Relaxed structures: La3GeN

Films of La3GeN with (100) faces were cut to different thicknesses. Each has the bulk's composition, and bare surfaces. Indices refer to the conventional cell of the ordered crystal (P4/mbm). The in-plane lattice was held at the bulk's, and all atoms relaxed.

La3GeN (P4/mbm), relaxed in PBEsol:
{"group": "P4/mbm", "cell": {"a": 6.978, "c": 5.01}, "sites": [["Ge", "2d", 0, 0.5, 0], ["La", "2a", 0, 0, 0], ["La", "4h", 0.2152, 0.7152, 0.5], ["N", "2b", 0, 0, 0.5]]}

La3GeN (P4/mbm), relaxed in r2SCAN+rVV10+SOC:
{"group": "P4/mbm", "cell": {"a": 6.982, "c": 5.137}, "sites": [["Ge", "2d", 0, 0.5, 0], ["La", "2a", 0, 0, 0], ["La", "4h", 0.1981, 0.698, 0.5], ["N", "2b", 0, 0, 0.5]]}

The (100) surface of La3GeN (P4/mbm), 3.5 Å film, relaxed in r2SCAN:
5
Lattice="7.022 0 0 0 5.143 0 0 0 15.9669" pbc="T T F"
La 1.516 2.572 6.836
Ge 0 0 7.983
La 3.511 0 7.983
N 3.511 2.572 7.983
La 5.506 2.572 9.131

The (100) surface of La3GeN (P4/mbm), 3.5 Å film, relaxed in PBEsol:
5
Lattice="6.9776 0 0 0 5.0105 0 0 0 15.9669" pbc="T T F"
La 1.491 2.505 6.857
Ge 0 0 7.983
La 3.489 0 7.983
N 3.489 2.505 7.983
La 5.486 2.505 9.11

The (100) surface of La3GeN (P4/mbm), 3.5 Å film, relaxed in r2SCAN+rVV10+SOC:
5
Lattice="6.9902 0 0 0 5.1256 0 0 0 15.9669" pbc="T T F"
La 1.501 2.563 6.832
Ge 0 0 7.983
La 3.495 0 7.983
N 3.495 2.563 7.983
La 5.489 2.563 9.135

The (100) surface of La3GeN (P4/mbm), 7.0 Å film, relaxed in r2SCAN:
10
Lattice="7.022 0 0 0 5.143 0 0 0 19.4556" pbc="T T F"
La 1.404 2.572 6.656
La 3.578 0 7.931
N 3.181 2.572 8.005
Ge 0.329 0 8.324
La 5.552 2.572 9.27
La 2.041 2.572 10.186
Ge 3.84 0 11.132
La 0.067 0 11.525
N 6.692 2.572 11.451
La 4.915 2.572 12.8

The (100) surface of La3GeN (P4/mbm), 7.0 Å film, relaxed in PBEsol:
10
Lattice="6.9776 -0.0002 0 -0.0001 5.0105 0 0 0 19.4556" pbc="T T F"
La 1.347 2.505 6.702
La 3.586 0 7.903
N 3.154 2.505 7.989
Ge 0.359 0 8.39
La 5.51 2.505 9.292
La 2.021 2.505 10.164
Ge 3.848 0 11.066
N 6.643 2.505 11.467
La 0.097 0 11.553
La 4.836 2.505 12.754

The (100) surface of La3GeN (P4/mbm), 7.0 Å film, relaxed in r2SCAN+rVV10+SOC:
10
Lattice="6.9902 0 0 0 5.1256 0 0 0 19.4556" pbc="T T F"
La 1.378 2.563 6.663
La 3.581 0 7.925
N 3.166 2.563 8.002
Ge 0.329 0 8.336
La 5.527 2.563 9.278
La 2.032 2.563 10.178
Ge 3.824 0 11.12
La 0.086 0 11.531
N 6.661 2.563 11.454
La 4.873 2.563 12.793

The (100) surface of La3GeN (P4/mbm), 10.5 Å film, relaxed in r2SCAN:
15
Lattice="7.022 0 0 0 5.143 0 0 0 22.9451" pbc="T T F"
La 1.869 2.572 6.666
N 3.596 2.572 8.023
Ge 0.62 0 8.161
La 3.869 0 8.378
La 5.917 2.572 9.125
La 2.174 2.572 10.213
La 0 0 11.473
Ge 3.511 0 11.473
N 0 2.572 11.473
La 4.848 2.572 12.732
La 1.105 2.572 13.82
La 3.153 0 14.567
Ge 6.402 0 14.784
N 3.426 2.572 14.922
La 5.153 2.572 16.279

The (100) surface of La3GeN (P4/mbm), 10.5 Å film, relaxed in PBEsol:
15
Lattice="6.9776 -0.0002 0 -0.0001 5.0105 0 0 0 22.9451" pbc="T T F"
La 1.855 2.505 6.71
N 3.589 2.505 8.042
Ge 0.649 0 8.221
La 3.874 0 8.413
La 5.883 2.505 9.162
La 2.143 2.505 10.206
La 0 0 11.473
Ge 3.489 0 11.473
N 0 2.505 11.473
La 4.835 2.505 12.739
La 1.094 2.505 13.783
La 3.103 0 14.532
Ge 6.329 0 14.724
N 3.388 2.505 14.903
La 5.122 2.505 16.235

The (100) surface of La3GeN (P4/mbm), 10.5 Å film, relaxed in r2SCAN+rVV10+SOC:
15
Lattice="6.9902 0 0 0 5.1256 0 0 0 22.9451" pbc="T T F"
La 1.851 2.563 6.667
N 3.576 2.563 8.031
Ge 0.612 0 8.179
La 3.857 0 8.379
La 5.887 2.563 9.135
La 2.165 2.563 10.212
La 0 0 11.473
Ge 3.495 0 11.473
N 0 2.563 11.473
La 4.826 2.563 12.733
La 1.103 2.563 13.81
La 3.134 0 14.566
Ge 6.378 0 14.766
N 3.415 2.563 14.914
La 5.139 2.563 16.278
